Crystal record: In3GaAlSb5 (P1)

This crystal was built from In3GaAlSb5 (Cm; itself made from InSb by substitution) by rearranging the Ga and In atoms into a pattern of space group P1.

Structure relaxed by PBE in the program VASP. Also run on that structure: mBJ (VASP). Relaxed separately: the machine-learned potential PET-OMat-S.

Computing times, on virtual CPUs of a shared server
Method | k-points | One run
PBE (VASP) | 3×3×2 | 3.7 min on 6 CPUs
mBJ (VASP) | 3×3×2 | 4 min on 8 CPUs
HSE06 (VASP) | 2×2×1 | 3.3 min on 16 CPUs
PET-OMat-S | n/a | under 1 s on 1 CPU
One run is the wall time to compute the 20-atom cell from scratch, at fixed geometry with those k-points, plus any analysis of its bands, orbitals and charges, which differs between methods.

The crystal is triclinic (P1). Its primitive cell in fractional coordinates:
a, b, c = 7.935, 9.144, 10.222 Å; α, β, γ = 102.94°, 82.62°, 73.22°
Al 0.1989 0.0974 0.5998
Al 0.2018 0.6026 0.6009
In 0.6002 0.3009 0.8053
In 0.5953 0.802 0.8008
In 0.0018 0.5004 0.9937
In 0.3973 0.1999 0.2073
In 0.8058 0.8981 0.3988
In 0.8018 0.399 0.3956
Ga 0.0068 0.9943 0.9945
Ga 0.3937 0.7052 0.2055
Sb 0.1627 0.8217 0.4533
Sb 0.1493 0.3302 0.4671
Sb 0.5355 0.0303 0.6474
Sb 0.5395 0.5246 0.647
Sb 0.9642 0.2088 0.8448
Sb 0.9583 0.732 0.8417
Sb 0.3377 0.9203 0.0564
Sb 0.3486 0.4375 0.0621
Sb 0.7645 0.1159 0.2349
Sb 0.7362 0.6289 0.2432

Band gap (eV): PBE gives 0.00, mBJ gives 0.43
Formation energy (eV/atom): PBE gives −0.131, PET-OMat-S gives −0.117
Volume per atom (Å³): PBE gives 33.85, PET-OMat-S gives 33.80
Bulk modulus (GPa): PET-OMat-S gives 39
Harmonic-mean electron mass (m_e): mBJ gives 0.033
Harmonic-mean hole mass (m_e): mBJ gives 0.08

It has no band gap in PBE.

At 0 K, PET-OMat-S finds no imaginary vibration in a supercell of 40 atoms.